Relaxed structures: MgZnO2

One point defect at a time was put into MgZnO2: O vacancy (site 5 of 6); Mg vacancy (site 3 of 3). The perfect cell has 48 atoms. Its lattice was held, and the atoms relaxed.

A neutral O vacancy (site 5 of 6) in MgZnO2 (P3m1), 48-atom cell, relaxed in PBEsol (Quantum ESPRESSO):
{"group": "P3m1", "cell": {"a": 6.455, "c": 15.762}, "sites": [["Mg", "1a", 0, 0, 0.5078], ["Mg", "1b", "1/3", "2/3", 0.3346], ["Mg", "1c", "2/3", "1/3", 0.1649], ["Mg", "3d", 0.0008, 0.5004, 0.5034], ["Mg", "3d", 0.1668, 0.3337, 0.1664], ["Mg", "3d", 0.3328, 0.1664, 0.3354], ["O", "1a", 0, 0, 0.3802], ["O", "1a", 0, 0, 0.8742], ["O", "1b", "1/3", "2/3", 0.2089], ["O", "1c", "2/3", "1/3", 0.0379], ["O", "1c", "2/3", "1/3", 0.5413], ["O", "3d", 0.0008, 0.5004, 0.3775], ["O", "3d", 0.0089, 0.5045, 0.8697], ["O", "3d", 0.1672, 0.3344, 0.0407], ["O", "3d", 0.1686, 0.3371, 0.5461], ["O", "3d", 0.3306, 0.1653, 0.7069], ["O", "3d", 0.3336, 0.1668, 0.2089], ["Zn", "1a", 0, 0, 0.9991], ["Zn", "1b", "1/3", "2/3", 0.8137], ["Zn", "1c", "2/3", "1/3", 0.6663], ["Zn", "3d", 0.0032, 0.5016, 0.9954], ["Zn", "3d", 0.1784, 0.3568, 0.6715], ["Zn", "3d", 0.3329, 0.1664, 0.8325]]}

A neutral Mg vacancy (site 3 of 3) in MgZnO2 (P3m1), 48-atom cell, spin-polarized, relaxed in PBEsol (Quantum ESPRESSO):
{"group": "P3m1", "cell": {"a": 6.455, "c": 15.762}, "sites": [["Mg", "1b", "1/3", "2/3", 0.3339], ["Mg", "1c", "2/3", "1/3", 0.1656], ["Mg", "3d", 0.1665, 0.333, 0.1676], ["Mg", "3d", 0.3346, 0.1673, 0.3327], ["Mg", "3d", 0.5029, 0.0059, 0.4985], ["O", "1a", 0, 0, 0.3598], ["O", "1a", 0, 0, 0.8749], ["O", "1b", "1/3", "2/3", 0.208], ["O", "1b", "1/3", "2/3", 0.7124], ["O", "1c", "2/3", "1/3", 0.0402], ["O", "1c", "2/3", "1/3", 0.5415], ["O", "3d", 0.1667, 0.3334, 0.0414], ["O", "3d", 0.1854, 0.3709, 0.5474], ["O", "3d", 0.3333, 0.1666, 0.7094], ["O", "3d", 0.3358, 0.1679, 0.2061], ["O", "3d", 0.5004, 0.0009, 0.8753], ["O", "3d", 0.5005, 0.001, 0.3743], ["Zn", "1a", 0, 0, 0.0001], ["Zn", "1b", "1/3", "2/3", 0.8359], ["Zn", "1c", "2/3", "1/3", 0.6655], ["Zn", "3d", 0.0003, 0.5001, 0.0003], ["Zn", "3d", 0.1669, 0.3338, 0.6668], ["Zn", "3d", 0.3335, 0.1667, 0.8339]]}
